Relaxed structures: HfVSnS6

Sheets with different numbers of layers were taken from layered HfVSnS6, stacked as in the bulk. Each sheet stands free in vacuum, and its atoms and in-plane lattice relaxed.

HfVSnS6 (Cm), spin-polarized, relaxed in r2SCAN+D3(BJ):
{"group": "Cm", "cell": {"a": 13.229, "b": 3.55, "c": 8.42, "beta": 104.97}, "sites": [["Hf", "2a", 0.4877, 0.5, 0.9994], ["S", "2a", 0.0225, 0.5, 0.8016], ["S", "2a", 0.1527, 0, 0.5369], ["S", "2a", 0.1887, 0, 0.1273], ["S", "2a", 0.3013, 0.5, 0.8382], ["S", "2a", 0.3644, 0.5, 0.4917], ["S", "2a", 0.4665, 0, 0.1976], ["Sn", "2a", 0.171, 0.5, 0.3345], ["V", "2a", 0.3453, 0, 0.6727]]}

HfVSnS6 (Cm), spin-polarized, relaxed in rVV10:
{"group": "Cm", "cell": {"a": 13.201, "b": 3.579, "c": 8.479, "beta": 103.6}, "sites": [["Hf", "2a", 0.4867, 0.5, 0.9992], ["S", "2a", 0.0235, 0.5, 0.7998], ["S", "2a", 0.1527, 0, 0.5407], ["S", "2a", 0.1888, 0, 0.1208], ["S", "2a", 0.2988, 0.5, 0.8404], ["S", "2a", 0.3683, 0.5, 0.4921], ["S", "2a", 0.4631, 0, 0.1974], ["Sn", "2a", 0.1725, 0.5, 0.3342], ["V", "2a", 0.3454, 0, 0.6755]]}

HfVSnS6 (Cm), spin-polarized, relaxed in r2SCAN+rVV10:
{"group": "Cm", "cell": {"a": 13.262, "b": 3.553, "c": 8.436, "beta": 105.09}, "sites": [["Hf", "2a", 0.4877, 0.5, 0.9995], ["S", "2a", 0.0223, 0.5, 0.8019], ["S", "2a", 0.1528, 0, 0.5367], ["S", "2a", 0.1885, 0, 0.1272], ["S", "2a", 0.3014, 0.5, 0.8381], ["S", "2a", 0.3644, 0.5, 0.4919], ["S", "2a", 0.4666, 0, 0.1974], ["Sn", "2a", 0.171, 0.5, 0.3345], ["V", "2a", 0.3453, 0, 0.6728]]}

A sheet of HfVSnS6 (Cm), 1 layer, spin-polarized, relaxed in r2SCAN+D3(BJ):
9
Lattice="3.5599 0 0 -1.78 9.2639 0 0 0 16.0419" pbc="T T F"
S 1.78 7.293 6.537
S 1.78 1.052 6.576
S 0 3.967 6.584
V 1.78 2.977 7.845
Sn 0 6.136 7.941
Hf 0 0.076 8.148
S 0 2.262 9.331
S 1.78 5.017 9.322
S 0 8.275 9.542

A sheet of HfVSnS6 (Cm), 1 layer, spin-polarized, relaxed in rVV10:
9
Lattice="3.5776 0 0 -1.7888 9.417 0 0 0 16.0419" pbc="T T F"
S 1.789 7.449 6.5
S 1.789 1.083 6.559
S 0 4.007 6.56
V 1.789 3.007 7.878
Sn 0 6.229 7.919
Hf 0 0.078 8.143
S 1.789 5.084 9.338
S 0 2.295 9.367
S 0 8.436 9.563

A sheet of HfVSnS6 (Cm), 1 layer, spin-polarized, relaxed in r2SCAN+rVV10:
9
Lattice="3.5582 0 0 -1.7791 9.2604 0 0 0 16.0419" pbc="T T F"
S 1.779 7.29 6.535
S 1.779 1.052 6.574
S 0 3.966 6.585
V 1.779 2.976 7.848
Sn 0 6.135 7.941
Hf 0 0.076 8.145
S 0 2.26 9.333
S 1.779 5.016 9.323
S 0 8.271 9.541

A sheet of HfVSnS6 (Cm), 2 layers, spin-polarized, relaxed in r2SCAN+D3(BJ):
18
Lattice="3.5532 0 0 -1.7766 9.2646 0 0 0 21.8033" pbc="T T F"
S 1.777 1.088 6.533
S 1.777 7.289 6.484
S 0 3.971 6.574
V 1.777 2.993 7.875
Sn 0 6.146 7.902
Hf 0 0.084 8.068
S 0 2.246 9.322
S 1.777 5.038 9.305
S 0 8.282 9.474
S 1.777 1.193 12.335
S 0 4.204 12.368
S 1.777 7.117 12.379
V 0 6.126 13.629
Sn 0 0.03 13.736
Hf 1.777 3.236 13.947
S 1.777 5.418 15.126
S 0 8.17 15.109
S 0 2.164 15.338

A sheet of HfVSnS6 (Cm), 2 layers, spin-polarized, relaxed in rVV10:
18
Lattice="3.5776 0 0 -1.7888 9.423 0 0 0 21.8033" pbc="T T F"
S 1.789 7.46 6.456
S 1.789 1.153 6.562
S 0 4.019 6.585
Sn 0 6.25 7.878
V 1.789 3.055 7.993
Hf 0 0.099 8.074
S 0 2.273 9.41
S 1.789 5.117 9.35
S 0 8.442 9.504
S 1.789 1.244 12.28
S 0 4.266 12.322
S 1.789 7.202 12.314
V 0 6.198 13.601
Sn 0 0.014 13.693
Hf 1.789 3.286 13.931
S 1.789 5.505 15.121
S 0 8.275 15.09
S 0 2.216 15.341

A sheet of HfVSnS6 (Cm), 2 layers, spin-polarized, relaxed in r2SCAN+rVV10:
18
Lattice="3.5534 0 0 -1.7767 9.2664 0 0 0 21.8033" pbc="T T F"
S 1.777 1.085 6.526
S 1.777 7.291 6.476
S 0 3.97 6.566
V 1.777 2.991 7.866
Sn 0 6.146 7.894
Hf 0 0.082 8.063
S 0 2.246 9.316
S 1.777 5.038 9.299
S 0 8.283 9.47
S 1.777 1.194 12.338
S 0 4.207 12.373
S 1.777 7.119 12.386
V 0 6.129 13.64
Sn 0 0.033 13.743
Hf 1.777 3.238 13.951
S 1.777 5.419 15.136
S 0 8.174 15.118
S 0 2.166 15.344
